Relaxed structures: Pd3Sn

In Pd3Sn, every Sn atom was replaced by Al, Cd or Hf. Each began in the structure of Pd3Sn, and the atoms and the lattice relaxed within its symmetry.

Pd3Sn (Pm-3m), relaxed in BEEF-vdW (VASP):
{"group": "Pm-3m", "cell": {"a": 4.072}, "sites": [["Pd", "3c", 0, 0.5, 0.5], ["Sn", "1a", 0, 0, 0]]}

Pd3Sn (Pm-3m), relaxed in LAK (VASP):
{"group": "Pm-3m", "cell": {"a": 4.101}, "sites": [["Pd", "3c", 0, 0.5, 0.5], ["Sn", "1a", 0, 0, 0]]}

Pd3Al (Pm-3m), unstable to distortion according to a learned potential, relaxed in BEEF-vdW (VASP):
{"group": "Pm-3m", "cell": {"a": 3.932}, "sites": [["Al", "1a", 0, 0, 0], ["Pd", "3c", 0, 0.5, 0.5]]}

Pd3Cd (Pm-3m), relaxed in BEEF-vdW (VASP):
{"group": "Pm-3m", "cell": {"a": 4.071}, "sites": [["Cd", "1a", 0, 0, 0], ["Pd", "3c", 0, 0.5, 0.5]]}

Pd3Hf (Pm-3m), relaxed in BEEF-vdW (VASP):
{"group": "Pm-3m", "cell": {"a": 4.031}, "sites": [["Hf", "1a", 0, 0, 0], ["Pd", "3c", 0, 0.5, 0.5]]}

Pd3Hf (Pm-3m), relaxed in LAK (VASP):
{"group": "Pm-3m", "cell": {"a": 4.057}, "sites": [["Hf", "1a", 0, 0, 0], ["Pd", "3c", 0, 0.5, 0.5]]}

Pd3Al (Pm-3m), held on the lattice of Pd3Sn, relaxed in r2SCAN (VASP):
{"group": "Pm-3m", "cell": {"a": 4.008}, "sites": [["Al", "1a", 0, 0, 0], ["Pd", "3c", 0, 0.5, 0.5]]}

Pd3Al (Pm-3m), held on the lattice of Pd3Sn, relaxed in PBEsol (VASP):
{"group": "Pm-3m", "cell": {"a": 3.975}, "sites": [["Al", "1a", 0, 0, 0], ["Pd", "3c", 0, 0.5, 0.5]]}

Pd3Al (Pm-3m), held on the lattice of Pd3Sn, relaxed in BEEF-vdW (VASP):
{"group": "Pm-3m", "cell": {"a": 4.072}, "sites": [["Al", "1a", 0, 0, 0], ["Pd", "3c", 0, 0.5, 0.5]]}

Pd3Al (Pm-3m), held on the lattice of Pd3Sn, relaxed in LAK (VASP):
{"group": "Pm-3m", "cell": {"a": 4.102}, "sites": [["Al", "1a", 0, 0, 0], ["Pd", "3c", 0, 0.5, 0.5]]}
